Relaxed structures: Ga5Al3As2Sb6

One point defect at a time was put into Ga5Al3As2Sb6: Al vacancy (next to 2 As and 2 Sb); Al vacancy (next to 4 Sb); Sb-on-Ga antisite (site 5 of 5). The perfect cell has 32 atoms. Its lattice was held, and the atoms relaxed.

Ga5Al3As2Sb6 (Pm), relaxed in SOGGA (VASP):
{"group": "Pm", "cell": {"a": 7.316, "b": 4.238, "c": 13.926, "beta": 90.03}, "sites": [["Al", "1a", 0.333, 0, 0.2494], ["Al", "1b", 0.164, 0.5, 0.9867], ["Al", "1b", 0.8487, 0.5, 0.7432], ["As", "1b", 0.1653, 0.5, 0.8089], ["As", "1b", 0.836, 0.5, 0.5645], ["Ga", "1a", 0.3208, 0, 0.7554], ["Ga", "1a", 0.6675, 0, 0.9969], ["Ga", "1a", 0.6804, 0, 0.5098], ["Ga", "1b", 0.1542, 0.5, 0.5051], ["Ga", "1b", 0.8323, 0.5, 0.2505], ["Sb", "1a", 0.3309, 0, 0.0578], ["Sb", "1a", 0.3318, 0, 0.5668], ["Sb", "1a", 0.6687, 0, 0.8085], ["Sb", "1a", 0.6691, 0, 0.3187], ["Sb", "1b", 0.1643, 0.5, 0.3163], ["Sb", "1b", 0.8331, 0.5, 0.062]]}

A neutral Al vacancy (next to 2 As and 2 Sb) in Ga5Al3As2Sb6 (Pm), 32-atom cell, relaxed in r2SCAN (our DFT code) (doubtful: the k-mesh, or the interpolation on it, may be too coarse):
31
Lattice="-7.3533 4.2605 -0.0023 7.3533 4.2605 0.0023 -0.0043 4.2605 -14.0167" pbc="T T T"
Ga -2.432 8.536 -13.885
Ga 4.921 8.506 -13.883
Al 1.217 6.391 -13.795
Al 1.296 10.651 -13.8
As 1.174 10.651 -11.358
As 1.214 6.391 -11.318
Sb 4.996 8.337 -11.26
Sb -2.358 8.705 -11.262
Ga -4.975 8.484 -10.631
Ga 2.378 8.558 -10.629
Al -1.141 6.391 -10.438
As 6.07 6.391 -8.089
Sb 2.408 4.236 -7.958
Sb 2.408 8.545 -7.958
As -1.247 6.391 -7.922
Ga -2.358 4.203 -7.159
Ga -6.361 6.391 -7.151
Ga -2.358 8.579 -7.159
Ga 1.107 6.391 -7.128
Sb 1.177 2.13 -4.464
Sb -2.439 4.262 -4.457
Sb 4.915 4.259 -4.454
Sb 1.212 6.391 -4.455
Ga -1.248 2.13 -3.471
Al 2.436 4.246 -3.499
Al -4.918 4.275 -3.502
Ga -1.226 6.391 -3.49
Sb -1.223 2.13 -0.817
Sb 2.463 4.236 -0.818
Sb -4.89 4.285 -0.82
Sb -1.172 6.391 -0.846

A neutral Al vacancy (next to 2 As and 2 Sb) in Ga5Al3As2Sb6 (Pm), 32-atom cell, relaxed in PBEsol (our DFT code) (doubtful: the k-mesh, or the interpolation on it, may be too coarse):
31
Lattice="-7.3377 4.2481 -0.0016 7.3377 4.2481 0.0016 -0.003 4.2481 -13.9686" pbc="T T T"
Ga -2.421 8.525 -13.805
Ga 4.917 8.468 -13.803
Al 1.216 6.372 -13.738
Al 1.292 10.62 -13.732
As 1.212 6.372 -11.262
As 1.107 10.62 -11.282
Sb 5.021 8.224 -11.179
Sb -2.317 8.768 -11.18
Ga -4.952 8.451 -10.614
Ga 2.385 8.541 -10.613
Al -1.165 6.372 -10.428
As 6.061 6.372 -8.143
Sb 2.408 4.221 -7.936
As -1.248 6.372 -7.906
Sb 2.409 8.523 -7.936
Ga -2.342 4.181 -7.153
Ga -2.342 8.563 -7.153
Ga -6.357 6.372 -7.14
Ga 1.106 6.372 -7.121
Sb 1.163 2.124 -4.456
Sb -2.435 4.244 -4.453
Sb 4.903 4.252 -4.452
Sb 1.207 6.372 -4.449
Al 2.429 4.233 -3.487
Al -4.909 4.263 -3.489
Ga -1.23 6.372 -3.491
Ga -1.253 2.124 -3.441
Sb -1.164 6.372 -0.85
Sb -1.231 2.124 -0.788
Sb 2.466 4.225 -0.805
Sb -4.872 4.271 -0.806

A neutral Al vacancy (next to 2 As and 2 Sb) in Ga5Al3As2Sb6 (Pm), 32-atom cell, relaxed in SOGGA (VASP) (doubtful: the k-mesh, or the interpolation on it, may be too coarse):
31
Lattice="-7.3162 4.2383 -0.0018 7.3162 4.2383 0.0018 -0.0034 4.2383 -13.9262" pbc="T T T"
Ga 4.906 8.442 -13.751
Ga -2.411 8.512 -13.753
Al 1.211 6.357 -13.684
Al 1.287 10.596 -13.673
As 1.211 6.357 -11.214
As 1.079 10.596 -11.225
Sb 5.016 8.175 -11.132
Sb -2.3 8.778 -11.133
Ga -4.934 8.428 -10.588
Ga 2.382 8.526 -10.586
Al -1.17 6.357 -10.402
As 6.041 6.357 -8.146
Sb 2.404 4.211 -7.915
As -1.25 6.357 -7.883
Sb 2.404 8.504 -7.915
Ga -2.332 4.168 -7.138
Ga -6.343 6.357 -7.13
Ga 1.102 6.357 -7.11
Ga -2.332 8.547 -7.138
Sb 1.151 2.119 -4.453
Sb -2.424 4.232 -4.447
Sb 4.892 4.245 -4.446
Sb 1.201 6.357 -4.446
Al 2.421 4.222 -3.478
Al -4.895 4.255 -3.48
Ga -1.228 6.357 -3.487
Ga -1.252 2.119 -3.423
Sb -1.157 6.357 -0.854
Sb -1.233 2.119 -0.777
Sb 2.462 4.215 -0.797
Sb -4.854 4.261 -0.799

A neutral Al vacancy (next to 2 As and 2 Sb) in Ga5Al3As2Sb6 (Pm), 32-atom cell, relaxed in HSE06 (our DFT code) (doubtful: differences from other cells or methods may come from unequal k-meshes, smearings or other settings):
31
Lattice="-7.3635 4.2661 -0.003 7.3635 4.2661 0.003 -0.0057 4.2661 -14.0117" pbc="T T T"
Ga -2.445 8.537 -13.92
Ga 4.918 8.528 -13.917
Al 1.214 6.399 -13.809
Al 1.313 10.665 -13.826
As 1.243 10.665 -11.383
As 1.215 6.399 -11.323
Sb 4.952 8.448 -11.293
Sb -2.412 8.616 -11.296
Ga -5.013 8.521 -10.57
Ga 2.35 8.544 -10.567
Al -1.102 6.399 -10.376
As 6.071 6.399 -8.133
Sb 2.408 4.239 -7.917
As -1.255 6.399 -7.884
Sb 2.408 8.559 -7.917
Ga -2.356 4.185 -7.145
Ga -6.398 6.399 -7.144
Ga 1.107 6.399 -7.105
Ga -2.356 8.613 -7.145
Sb 1.19 2.133 -4.466
Sb -2.437 4.269 -4.445
Sb 4.926 4.263 -4.442
Sb 1.223 6.399 -4.432
Ga -1.232 2.133 -3.487
Al 2.448 4.247 -3.515
Al -4.915 4.286 -3.518
Ga -1.218 6.399 -3.487
Sb -1.212 2.133 -0.833
Sb 2.46 4.235 -0.832
Sb -4.904 4.298 -0.835
Sb -1.166 6.399 -0.831

A neutral Al vacancy (next to 4 Sb) in Ga5Al3As2Sb6 (Pm), 32-atom cell, relaxed in r2SCAN (our DFT code) (doubtful: the k-mesh, or the interpolation on it, may be too coarse):
31
Lattice="-7.3533 4.2605 -0.0023 7.3533 4.2605 0.0023 -0.0043 4.2605 -14.0167" pbc="T T T"
Ga -2.574 8.521 -14.016
Ga 4.896 8.521 -14.012
Al 1.228 6.329 -13.849
Al 1.228 10.713 -13.849
Sb 4.92 8.521 -11.355
As 1.205 6.383 -11.348
Sb -2.459 8.521 -11.347
As 1.205 10.659 -11.348
Ga -5.005 8.521 -10.552
Ga 2.357 8.521 -10.593
Al -1.122 6.396 -10.416
Al -1.122 10.646 -10.416
Sb 2.425 4.26 -7.891
As -1.194 6.399 -7.904
As 6.159 6.383 -7.902
Sb 2.454 8.521 -7.946
Ga -2.33 4.26 -7.073
Ga -2.354 8.521 -7.098
Ga -6.222 6.373 -7
Ga 1.131 6.409 -6.998
Sb -2.629 4.26 -4.411
Sb 4.927 4.26 -4.417
Sb -6.005 6.163 -4.355
Sb 1.349 6.618 -4.352
Ga -1.18 2.172 -3.568
Ga -1.18 6.349 -3.568
Al 2.397 4.26 -3.546
Sb -4.975 4.26 -1.058
Sb -1.228 2.155 -0.888
Sb -1.228 6.366 -0.888
Sb 2.402 4.26 -0.836

A neutral Al vacancy (next to 4 Sb) in Ga5Al3As2Sb6 (Pm), 32-atom cell, relaxed in PBEsol (our DFT code) (doubtful: the k-mesh, or the interpolation on it, may be too coarse):
31
Lattice="-7.3377 4.2481 -0.0016 7.3377 4.2481 0.0016 -0.003 4.2481 -13.9686" pbc="T T T"
Al 1.236 6.291 -13.817
Al 1.236 10.702 -13.817
As 1.208 6.359 -11.313
Sb -2.458 8.496 -11.307
Sb 4.909 8.496 -11.324
As 1.208 10.633 -11.313
Ga 2.352 8.496 -10.572
Ga -4.995 8.496 -10.497
Al -1.117 6.377 -10.376
Al -1.117 10.616 -10.376
As -1.191 6.378 -7.86
As 6.147 6.367 -7.858
Sb 2.452 8.496 -7.925
Sb 2.415 4.248 -7.837
Ga -2.347 8.496 -7.064
Ga -2.332 4.248 -7.031
Ga -6.206 6.343 -6.949
Ga 1.132 6.401 -6.948
Sb -2.687 4.248 -4.368
Sb 4.914 4.248 -4.391
Sb -5.955 6.069 -4.305
Sb 1.383 6.676 -4.304
Ga -1.166 2.182 -3.574
Al 2.365 4.248 -3.559
Ga -1.166 6.315 -3.574
Sb -4.959 4.248 -1.148
Sb -1.224 2.153 -0.895
Sb -1.224 6.343 -0.895
Sb 2.391 4.248 -0.847
Ga -2.579 4.248 -0.004
Ga 4.888 4.248 -0.012

A neutral Al vacancy (next to 4 Sb) in Ga5Al3As2Sb6 (Pm), 32-atom cell, relaxed in SOGGA (VASP) (doubtful: the k-mesh, or the interpolation on it, may be too coarse):
31
Lattice="-7.3162 4.2383 -0.0018 7.3162 4.2383 0.0018 -0.0034 4.2383 -13.9262" pbc="T T T"
Al 1.239 6.265 -13.776
Al 1.239 10.689 -13.776
As 1.207 6.342 -11.275
Sb -2.457 8.477 -11.274
Sb 4.894 8.477 -11.297
As 1.207 10.611 -11.275
Ga -4.984 8.477 -10.456
Ga 2.345 8.477 -10.548
Al -1.114 6.361 -10.339
Al -1.114 10.592 -10.339
Sb 2.444 8.477 -7.905
Sb 2.404 4.238 -7.8
As -1.19 6.362 -7.826
As 6.126 6.353 -7.824
Ga -2.33 4.238 -7.005
Ga -2.342 8.477 -7.038
Ga -6.189 6.323 -6.921
Ga 1.127 6.392 -6.919
Sb 4.899 4.238 -4.372
Sb -2.698 4.238 -4.346
Sb -5.926 6.021 -4.282
Sb 1.39 6.694 -4.28
Ga -1.159 2.182 -3.569
Al 2.341 4.238 -3.559
Ga -1.159 6.295 -3.569
Sb -4.937 4.238 -1.188
Sb -1.218 2.151 -0.898
Sb -1.218 6.326 -0.898
Sb 2.382 4.238 -0.849
Ga -2.574 4.238 -0.007
Ga 4.877 4.238 -0.023

A neutral Al vacancy (next to 4 Sb) in Ga5Al3As2Sb6 (Pm), 32-atom cell, relaxed in HSE06 (our DFT code) (doubtful: differences from other cells or methods may come from unequal k-meshes, smearings or other settings):
31
Lattice="-7.3635 4.2661 -0.003 7.3635 4.2661 0.003 -0.0057 4.2661 -14.0117" pbc="T T T"
Ga 4.885 8.532 -13.996
Al 1.235 6.308 -13.844
Al 1.235 10.757 -13.844
Sb -2.455 8.532 -11.359
As 1.213 6.395 -11.342
Sb 4.93 8.532 -11.338
As 1.213 10.67 -11.342
Ga -5.001 8.532 -10.568
Ga 2.367 8.532 -10.583
Al -1.123 6.41 -10.438
Al -1.123 10.654 -10.438
Sb 2.435 4.266 -7.909
As -1.196 6.414 -7.925
As 6.167 6.384 -7.922
Sb 2.46 8.532 -7.928
Ga -2.315 4.266 -7.109
Ga -2.359 8.532 -7.12
Ga -6.233 6.393 -7.025
Ga 1.13 6.405 -7.022
Sb -2.488 4.266 -4.446
Sb 4.924 4.266 -4.431
Sb -6.071 6.268 -4.382
Sb 1.292 6.53 -4.379
Ga -1.205 2.12 -3.48
Al 2.444 4.266 -3.471
Ga -1.205 6.412 -3.48
Sb -5.004 4.266 -1.117
Sb -1.232 2.159 -0.833
Sb 2.389 4.266 -0.789
Sb -1.232 6.373 -0.833
Ga -2.619 4.266 -0.013

A neutral Sb-on-Ga antisite (site 5 of 5) in Ga5Al3As2Sb6 (Pm), 32-atom cell, relaxed in r2SCAN (our DFT code):
32
Lattice="-7.3533 4.2605 -0.0023 7.3533 4.2605 0.0023 -0.0043 4.2605 -14.0167" pbc="T T T"
Ga -2.482 8.521 -14.011
Ga 4.909 8.521 -13.913
Al 1.202 6.401 -13.838
Al 1.202 10.641 -13.838
As 1.231 6.399 -11.366
Sb -2.463 8.521 -11.384
As 1.231 10.643 -11.366
Sb 4.967 8.521 -11.262
Ga -5.01 8.521 -10.624
Ga 2.373 8.521 -10.627
Al -1.081 6.455 -10.473
Al -1.081 10.587 -10.473
Sb 2.427 4.26 -7.968
As 6.278 6.14 -8.005
As -1.075 6.641 -8.007
Sb 2.299 8.521 -7.98
Sb -2.272 4.26 -7.208
Ga -2.383 8.521 -7.124
Ga -6.197 6.405 -7.043
Ga 1.156 6.376 -7.041
Sb 4.889 4.26 -4.458
Sb 1.18 2.149 -4.41
Sb 1.18 6.372 -4.41
Sb -2.503 4.26 -4.302
Ga -1.254 2.106 -3.477
Al -5 4.26 -3.468
Al 2.437 4.26 -3.466
Ga -1.254 6.415 -3.477
Sb -1.232 2.124 -0.84
Sb -4.962 4.26 -0.809
Sb 2.446 4.26 -0.791
Sb -1.232 6.397 -0.84

A neutral Sb-on-Ga antisite (site 5 of 5) in Ga5Al3As2Sb6 (Pm), 32-atom cell, relaxed in PBEsol (our DFT code):
32
Lattice="-7.3377 4.2481 -0.0016 7.3377 4.2481 0.0016 -0.003 4.2481 -13.9686" pbc="T T T"
Ga -2.459 8.496 -13.938
Al 1.199 6.369 -13.807
Ga 4.911 8.496 -13.847
Al 1.199 10.624 -13.807
As 1.226 6.367 -11.336
Sb -2.444 8.496 -11.316
As 1.226 10.626 -11.336
Sb 4.947 8.496 -11.193
Ga -4.995 8.496 -10.593
Ga 2.343 8.496 -10.624
Al -1.069 6.425 -10.413
Al -1.069 10.568 -10.413
Sb 2.143 8.496 -7.987
Sb 2.45 4.248 -7.945
As 6.263 6.163 -7.935
As -1.075 6.581 -7.937
Sb -2.378 4.248 -7.285
Ga -2.364 8.496 -7.092
Ga 1.158 6.313 -6.983
Ga -6.18 6.431 -6.985
Sb 1.199 2.143 -4.37
Sb -2.452 4.248 -4.387
Sb 4.881 4.248 -4.439
Sb 1.199 6.353 -4.37
Ga -1.244 2.099 -3.481
Al -4.931 4.248 -3.483
Ga -1.244 6.397 -3.481
Al 2.448 4.248 -3.421
Sb -1.234 2.121 -0.847
Sb -4.921 4.248 -0.823
Sb 2.449 4.248 -0.76
Sb -1.234 6.376 -0.847

A neutral Sb-on-Ga antisite (site 5 of 5) in Ga5Al3As2Sb6 (Pm), 32-atom cell, relaxed in SOGGA (VASP):
32
Lattice="-7.3162 4.2383 -0.0018 7.3162 4.2383 0.0018 -0.0034 4.2383 -13.9262" pbc="T T T"
Ga -2.451 8.477 -13.891
Al 1.19 6.351 -13.765
Ga 4.903 8.477 -13.791
Al 1.19 10.602 -13.765
As 1.23 6.351 -11.299
Sb -2.434 8.477 -11.278
As 1.23 10.603 -11.299
Sb 4.937 8.477 -11.142
Ga -4.979 8.477 -10.566
Ga 2.336 8.477 -10.593
Al -1.056 6.412 -10.371
Al -1.056 10.541 -10.371
Sb 2.102 8.477 -7.966
Sb 2.438 4.238 -7.927
As 6.24 6.147 -7.9
As -1.076 6.568 -7.902
Sb -2.387 4.238 -7.303
Ga -2.369 8.477 -7.07
Ga 1.148 6.29 -6.955
Ga -6.168 6.424 -6.956
Sb 1.197 2.139 -4.352
Sb -2.429 4.238 -4.411
Sb 4.867 4.238 -4.429
Sb 1.197 6.337 -4.352
Ga -1.242 2.096 -3.476
Al -4.897 4.238 -3.483
Ga -1.242 6.381 -3.476
Al 2.446 4.238 -3.399
Sb -1.237 2.116 -0.849
Sb -4.901 4.238 -0.826
Sb -1.237 6.36 -0.849
Sb 2.449 4.238 -0.743
